Monoclinic Sc6S2Se from first principles

Sc6S2Se was modelled from Sc6Te2Se (C2/m) by replacing Te by S.

How was it computed?
The geometry is from r2SCAN (VASP, 450 eV cutoff) under symmetry constraints. Single-point runs followed with SG4 (VASP). Values from PBEsol (VASP) and the machine-learned potential PET-MAD-S 1.6 follow a separate relaxation.

Computing times, on virtual CPUs of a shared Intel Xeon server
Method | k-points | One run
r2SCAN (VASP) | 9×9×4 | not given
r2SCAN (GPAW) | 9×9×4 | 52 min on 8 CPUs
PBEsol (VASP) | 9×9×4 | not given
SG4 (VASP) | 9×9×4 | not given
PET-MAD-S 1.6 | n/a | under 1 s on 1 CPU
One run is the wall time to compute the 9-atom cell from scratch, at fixed geometry with those k-points, plus any analysis of its bands, orbitals and charges, which differs between methods.

The formation energy's elemental references include the S8 molecule. SG4 is a GGA for solids, built on the semiclassical atom's expansion to fourth order. The density of states is a broadened average over interpolated bands, and can be 20% or more from the value at the Fermi level itself.

Where are the atoms?
The crystal is monoclinic (C2/m). Its primitive cell in fractional coordinates:
a, b, c = 6.148, 6.148, 8.601 Å; α, β, γ = 90.46°, 90.46°, 33.78°
Sc 0.0724 0.0724 0.2863
Sc 0.9276 0.9276 0.7137
Sc 0.3462 0.3462 0.0676
Sc 0.6538 0.6538 0.9324
Sc 0.3517 0.3517 0.4357
Sc 0.6483 0.6483 0.5643
Se 0 0 0
S 0.2663 0.2663 0.7543
S 0.7337 0.7337 0.2457

What is known of its stability?
At 0 K, PET-MAD-S 1.6 finds no imaginary vibration in a supercell of 72 atoms.

What does the calculation predict?
Method | Formation energy (eV/atom) | Volume per atom (Å³) | Bulk modulus (GPa) | Density of states within 0.4 eV of E_F (states/eV per atom)
r2SCAN | −1.212 | 20.08 | n/a | 0.88
PBEsol | −1.166 | 19.18 | n/a | 0.97
PET-MAD-S 1.6 | −1.229 | 19.73 | 77 | n/a
SG4 | n/a | n/a | n/a | 0.99

It has no band gap in r2SCAN, and the states at the Fermi level are mainly Sc d.